Relaxed structures from a DFT study of F on O's site in LiNbO3 (R3c)

They can include metastable forms and reference structures, such as a clean host or a free molecule. Learned potentials proposed many of the starting structures, and made any amorphous part.

A periodic cell (FLi16Nb16O47, net moment 1 μB), relaxed in DD-RSH-CAM:
80
Lattice="-5.1376 -8.8986 0 -10.2753 0 0 -5.1376 -2.9662 -9.2559" pbc="T T T"
Li -12.827 -7.406 -9.245
Li -7.757 -7.429 -9.229
Nb -15.411 -6.048 -8.649
Nb -17.979 -10.396 -8.548
Nb -12.834 -10.378 -8.523
Nb -10.282 -5.921 -8.543
O -14.472 -10.622 -7.658
O -14.383 -7.253 -7.673
O -9.3 -7.233 -7.676
O -11.903 -6.172 -7.662
O -11.845 -2.792 -7.666
O -9.348 -10.628 -7.647
O -17.391 -8.9 -7.65
O -12.209 -8.878 -7.647
O -6.845 -6.207 -7.599
O -14.764 -4.444 -7.552
O -9.67 -4.421 -7.649
O -6.703 -2.776 -7.65
Li -10.22 -8.863 -6.99
Li -7.711 -4.471 -6.95
Li -15.42 -8.907 -6.937
Li -12.744 -4.512 -6.933
Nb -5.042 -3.158 -6.387
Nb -7.688 -7.341 -6.268
Nb -12.859 -7.415 -6.222
Nb -10.281 -2.946 -6.227
O -13.874 -8.707 -5.353
O -8.802 -8.704 -5.376
O -13.459 -5.895 -5.35
O -11.312 -4.25 -5.361
F -10.965 -10.354 -5.348
O -16.047 -10.343 -5.349
O -16.39 -7.659 -5.327
O -11.249 -7.654 -5.325
O -8.357 -5.888 -5.318
O -6.179 -4.228 -5.348
O -13.817 -3.171 -5.3
O -8.686 -3.182 -5.326
Li -7.751 -10.34 -4.661
Li -10.282 -5.869 -4.668
Li -5.14 -5.931 -4.607
Li -7.75 -1.471 -4.585
Nb -15.426 -8.886 -3.915
Nb -10.205 -8.823 -3.914
Nb -12.837 -4.442 -3.907
Nb -7.703 -4.446 -3.921
O -11.863 -9.138 -3.075
O -11.833 -5.753 -3.053
O -9.264 -1.28 -3.051
O -4.116 -1.282 -3.053
O -6.758 -9.136 -3.018
O -14.813 -7.379 -3.029
O -9.619 -7.372 -2.995
O -6.697 -5.73 -3.033
O -9.33 -4.682 -3.021
O -4.191 -4.689 -3.03
O -12.22 -2.945 -3.011
O -7.1 -2.922 -3.041
Li -10.243 -2.948 -2.401
Li -5.125 -2.949 -2.354
Li -12.831 -7.443 -2.334
Li -7.665 -7.412 -2.277
Nb -10.283 -5.938 -1.601
Nb -5.141 -5.912 -1.599
Nb -7.684 -1.476 -1.622
Nb -2.577 -1.482 -1.593
O -13.475 -8.858 -0.746
O -8.32 -8.867 -0.714
O -11.31 -7.238 -0.723
O -6.174 -7.216 -0.734
O -13.818 -6.158 -0.698
O -8.684 -6.156 -0.687
O -10.961 -4.452 -0.74
O -5.766 -4.408 -0.726
O -8.689 -2.759 -0.746
O -3.592 -2.777 -0.726
O -11.232 -1.708 -0.698
O -6.076 -1.702 -0.718
Li -15.417 -8.867 -0.179
Li -10.27 -8.881 -0.009

A periodic cell (FLi16Nb16O47, net moment 1 μB), relaxed in DD-RSH-CAM:
80
Lattice="-5.1376 -8.8986 0 -10.2753 0 0 -5.1376 -2.9662 -9.2559" pbc="T T T"
Nb -17.96 -10.374 -8.574
Nb -15.419 -5.974 -8.555
Nb -12.831 -10.381 -8.529
Nb -10.268 -5.914 -8.546
O -14.459 -10.615 -7.659
O -9.319 -10.607 -7.717
O -17.37 -8.863 -7.658
O -14.396 -7.255 -7.673
O -9.259 -7.223 -7.684
O -11.887 -6.182 -7.661
O -9.657 -4.417 -7.652
O -11.824 -2.771 -7.682
O -6.692 -2.78 -7.654
O -12.206 -8.88 -7.639
O -6.762 -6.177 -7.647
O -14.757 -4.5 -7.63
Li -15.422 -8.906 -6.968
Li -10.237 -8.876 -7.037
Li -12.765 -4.484 -6.968
Li -7.696 -4.451 -6.932
Nb -5.044 -3.062 -6.357
Nb -12.849 -7.418 -6.223
Nb -7.728 -7.423 -6.233
Nb -10.286 -2.948 -6.228
O -16.044 -10.338 -5.351
O -13.868 -8.706 -5.35
O -8.786 -8.742 -5.383
O -13.456 -5.901 -5.357
O -11.313 -4.253 -5.369
F -11.029 -10.343 -5.277
O -16.394 -7.654 -5.332
O -11.233 -7.665 -5.321
O -8.361 -5.932 -5.343
O -6.242 -4.279 -5.315
O -13.793 -3.16 -5.323
O -8.696 -3.186 -5.323
Li -7.73 -10.375 -4.655
Li -10.285 -5.864 -4.656
Li -5.158 -5.914 -4.656
Li -7.779 -1.486 -4.588
Nb -15.42 -8.886 -3.915
Nb -10.245 -8.827 -3.875
Nb -7.64 -4.452 -3.949
Nb -12.837 -4.44 -3.911
O -11.827 -5.736 -3.052
O -4.132 -1.285 -3.055
O -11.878 -9.126 -3.033
O -6.763 -9.134 -3.028
O -14.802 -7.382 -3.033
O -9.616 -7.382 -2.991
O -6.692 -5.751 -3.01
O -9.335 -4.702 -3.038
O -4.192 -4.683 -3.044
O -12.223 -2.936 -3.018
O -7.105 -2.925 -3.017
O -9.266 -1.283 -3.044
Li -10.246 -2.965 -2.384
Li -5.13 -2.957 -2.353
Li -12.827 -7.405 -2.332
Li -7.663 -7.407 -2.286
Nb -10.241 -5.879 -1.611
Nb -5.14 -5.918 -1.603
Nb -7.7 -1.488 -1.603
Nb -2.564 -1.474 -1.595
O -11.28 -7.197 -0.75
O -13.453 -8.858 -0.745
O -8.316 -8.855 -0.718
O -6.153 -7.218 -0.722
O -13.791 -6.15 -0.729
O -8.652 -6.147 -0.689
O -10.912 -4.402 -0.712
O -5.75 -4.408 -0.723
O -8.727 -2.768 -0.721
O -3.586 -2.766 -0.729
O -11.232 -1.699 -0.698
O -6.088 -1.709 -0.705
Li -15.402 -8.866 -0.112
Li -10.277 -8.866 -0.025
Li -7.691 -4.439 -0.011
Li -2.59 -4.45 -0.016
